InMgBiH6 (P3m1)

InMgBiH6 was derived from KMgYH6 (P3m1; itself made from Eu2MgH6 by substitution) by replacing Y by Bi, then replacing K by In.

r2SCAN: meta-GGA DFT (VASP), gave the structure
G0W0@PBE: many-body GW (VASP), at the r2SCAN geometry
PBEsol: plane-wave DFT (VASP), relaxed for itself

Computing times, on virtual CPUs of a shared Intel Xeon server
Method | k-points | One run
r2SCAN (VASP) | 5×5×6 | not given
PBEsol (VASP) | 5×5×6 | not given
HSE06@PBE (GPAW) | 3×3×3 | 55 s on 2 CPUs
G0W0@PBE (VASP) | 2×2×3 | not given
One run is the wall time to compute the 9-atom cell from scratch, at fixed geometry with those k-points, plus any analysis of its bands, orbitals and charges, which differs between methods.

A machine-learned potential finds that this structure, once disturbed, distorts and gains at least 46 meV per atom. The G0W0@PBE k-mesh misses a band edge, which was reached by a step of 0.18 eV along the r2SCAN bands. Spin-orbit coupling is left out of the properties listed below, though the crystal holds Bi.

data_InMgBiH6
_symmetry_space_group_name_H-M 'P3m1'
_symmetry_Int_Tables_number 156
_cell_length_a 5.751
_cell_length_b 5.751
_cell_length_c 4.768
_cell_angle_alpha 90
_cell_angle_beta 90
_cell_angle_gamma 120
loop_
_atom_site_label
_atom_site_fract_x
_atom_site_fract_y
_atom_site_fract_z
H1 0.3469 0.1735 0.8516
H2 0.182 0.364 0.2786
Mg1 0 0 0.984
In1 0.6667 0.3333 0.1178
Bi1 0.3333 0.6667 0.5077

At 0 K, r2SCAN finds it unstable against strain. In r2SCAN it is unstable against its elements.

Band gap (eV): r2SCAN gives 0.69, G0W0@PBE gives 1.24, PBEsol gives 0.04
Formation energy (eV/atom): r2SCAN gives 0.281, PBEsol gives 0.281
Volume per atom (Å³): r2SCAN gives 15.17, PBEsol gives 13.61
Harmonic-mean electron mass (m_e): r2SCAN gives 0.502

In r2SCAN the gap is indirect; the valence edge is mainly In s and H s. The machine-learned potential SevenNet-0 has no result, as it relaxes the crystal to another structure.